Relaxed structures: ZrTi3O8

Biaxial strain was applied to ZrTi3O8 in the (010) plane. Positive strain is tensile. Indices refer to the conventional cell of the ordered crystal (C222). On the tetragonal axes of the simpler crystal in which Ti and Zr aren't told apart, (010) is of the type {001}. The atoms and the rest of the lattice relaxed, so that the only stress is the imposed one.

ZrTi3O8 (C222), +0.8% biaxial strain in the (010) plane, relaxed in PBE:
{"group": "C222", "cell": {"a": 5.487, "b": 9.906, "c": 5.495}, "sites": [["O", "4g", 0, 0.2138, 0], ["O", "4h", 0, 0.291, 0.5], ["O", "8l", 0.2424, 0.4509, 0.7397], ["Ti", "2c", 0, 0.5, 0.5], ["Ti", "4k", 0.25, 0.25, 0.7442], ["Zr", "2a", 0, 0, 0]]}

ZrTi3O8 (C222), +1.6% biaxial strain in the (010) plane, relaxed in PBE:
{"group": "C222", "cell": {"a": 5.531, "b": 9.802, "c": 5.539}, "sites": [["O", "4g", 0, 0.2153, 0], ["O", "4h", 0, 0.2902, 0.5], ["O", "8l", 0.2427, 0.4522, 0.7397], ["Ti", "2c", 0, 0.5, 0.5], ["Ti", "4k", 0.25, 0.25, 0.744], ["Zr", "2a", 0, 0, 0]]}

ZrTi3O8 (C222), +2.4% biaxial strain in the (010) plane, relaxed in PBE:
{"group": "C222", "cell": {"a": 5.574, "b": 9.705, "c": 5.582}, "sites": [["O", "4g", 0, 0.2167, 0], ["O", "4h", 0, 0.2895, 0.5], ["O", "8l", 0.243, 0.4534, 0.7398], ["Ti", "2c", 0, 0.5, 0.5], ["Ti", "4k", 0.25, 0.25, 0.7439], ["Zr", "2a", 0, 0, 0]]}

ZrTi3O8 (C222), +2.4% biaxial strain in the (010) plane, other dimensions held, relaxed in PBE:
{"group": "C222", "cell": {"a": 5.574, "b": 10.018, "c": 5.582}, "sites": [["O", "4g", 0, 0.212, 0], ["O", "4h", 0, 0.2924, 0.5], ["O", "8l", 0.2425, 0.4499, 0.7396], ["Ti", "2c", 0, 0.5, 0.5], ["Ti", "4k", 0.25, 0.25, 0.7439], ["Zr", "2a", 0, 0, 0]]}
